Relaxed structures: In2AsF

In In2AsF, every As atom was replaced by P, Sb or Bi. Each began in the structure of In2AsF, and the atoms and the lattice relaxed within its symmetry.

In2SbF (P4/nmm), held on the lattice of In2AsF, relaxed in PBEsol (GPAW):
{"group": "P4/nmm", "origin": 2, "cell": {"a": 3.902, "c": 11.405}, "sites": [["F", "2a", 0.25, 0.75, 0], ["In", "2c", 0.25, 0.25, 0.5845], ["In", "2c", 0.25, 0.25, 0.8767], ["Sb", "2c", 0.25, 0.25, 0.3152]]}
